Relaxed structures: SnTe

Sheets with different numbers of (100) layers were taken from layered SnTe, stacked as in the bulk. Each sheet stands free in vacuum, and its atoms and in-plane lattice relaxed.

A sheet of SnTe (Pnma), 1 layer, relaxed in r2SCAN+rVV10 (our DFT code):
4
Lattice="4.4929 0 0 0 4.6182 0 0 0 16.1761" pbc="T T F"
Te 1.123 2.121 6.575
Sn 3.37 4.19 6.716
Sn 1.123 1.881 9.46
Te 3.37 4.43 9.601

A sheet of SnTe (Pnma), 1 layer, relaxed in rVV10 (our DFT code):
4
Lattice="4.5815 0 0 0 4.6607 0 0 0 16.1761" pbc="T T F"
Te 1.145 2.119 6.502
Sn 3.436 4.25 6.716
Sn 1.145 1.92 9.46
Te 3.436 4.449 9.674

A sheet of SnTe (Pnma), 1 layer, relaxed in vdW-DF2 (VASP):
4
Lattice="4.6608 0 0 0 5.0492 0 0 0 16.1761" pbc="T T F"
Te 1.165 2.407 6.552
Sn 3.496 4.492 6.619
Sn 1.165 1.968 9.557
Te 3.496 4.932 9.624

A sheet of SnTe (Pnma), 2 layers, relaxed in r2SCAN+rVV10 (our DFT code):
8
Lattice="4.4944 0 0 0 4.4962 0 0 0 22.4607" pbc="T T F"
Te 1.124 1.13 6.474
Sn 3.371 3.386 6.665
Sn 1.124 1.13 9.434
Te 3.371 3.376 9.606
Te 1.124 1.12 12.855
Sn 3.371 3.366 13.026
Sn 1.124 1.111 15.795
Te 3.371 3.366 15.986

A sheet of SnTe (Pnma), 2 layers, relaxed in rVV10 (our DFT code):
8
Lattice="4.5767 0 0 0 4.5932 0 0 0 22.4607" pbc="T T F"
Te 1.144 1.154 6.365
Sn 3.433 3.336 6.581
Sn 1.144 1.103 9.406
Te 3.433 3.445 9.593
Te 1.144 1.149 12.867
Sn 3.433 3.49 13.055
Sn 1.144 1.258 15.879
Te 3.433 3.44 16.095

A sheet of SnTe (Pnma), 2 layers, relaxed in vdW-DF2 (VASP):
8
Lattice="4.6744 0 0 0 4.9481 0 0 0 22.4607" pbc="T T F"
Te 1.169 1.385 6.226
Sn 3.506 3.462 6.345
Sn 1.169 1.035 9.292
Te 3.506 3.858 9.396
Te 1.169 1.09 13.065
Sn 3.506 3.913 13.169
Sn 1.169 1.486 16.116
Te 3.506 3.563 16.235

A sheet of SnTe (Pnma), 3 layers, relaxed in r2SCAN+rVV10 (our DFT code):
12
Lattice="4.455 0 0 0 4.7136 0 0 0 28.7453" pbc="T T F"
Sn 3.341 4.297 6.74
Te 1.114 2.267 6.827
Te 3.341 4.627 9.62
Sn 1.114 1.93 9.737
Sn 3.341 2.735 12.796
Te 1.114 0.013 13.038
Te 3.341 2.37 15.708
Sn 1.114 0.378 15.949
Sn 3.341 4.286 19.008
Te 1.114 2.27 19.126
Te 3.341 4.624 21.918
Sn 1.114 1.94 22.006

A sheet of SnTe (Pnma), 3 layers, relaxed in rVV10 (our DFT code):
12
Lattice="4.5938 0 0 0 4.6761 0 0 0 28.7453" pbc="T T F"
Te 1.148 2.065 6.457
Sn 3.445 4.157 6.543
Sn 1.148 1.831 9.449
Te 3.445 4.423 9.503
Te 1.148 0.33 12.885
Sn 3.445 2.937 12.862
Sn 1.148 0.599 15.883
Te 3.445 2.668 15.86
Te 1.148 2.085 19.243
Sn 3.445 4.169 19.296
Sn 1.148 1.819 22.203
Te 3.445 4.403 22.288
